Relaxed structures: InGaAsSb

In InGaAsSb, a fraction x of the Ga atoms was replaced by Al. Every composition used one cell of 16 atoms with 4 of these sites, and the atoms and the lattice relaxed.

In2AlGaAs2Sb2 (Pm), relaxed in PBE (VASP):
{"group": "Pm", "cell": {"a": 7.588, "b": 4.39, "c": 7.604, "beta": 109.51}, "sites": [["Al", "1b", 0.359, 0.5, 0.6192], ["As", "1a", 0.0144, 0, 0.005], ["As", "1b", 0.0127, 0.5, 0.504], ["Ga", "1a", 0.3629, 0, 0.1213], ["In", "1a", 0.8882, 0, 0.63], ["In", "1b", 0.8882, 0.5, 0.1289], ["Sb", "1a", 0.4873, 0, 0.4963], ["Sb", "1b", 0.4873, 0.5, 0.9953]]}

InAlAsSb (R3m), relaxed in PBE (VASP):
{"group": "R3m", "cell": {"a": 4.394, "c": 21.422}, "sites": [["Al", "3a", 0, 0, 0.8797], ["As", "3a", 0, 0, 0.9954], ["In", "3a", 0, 0, 0.3705], ["Sb", "3a", 0, 0, 0.5043]]}
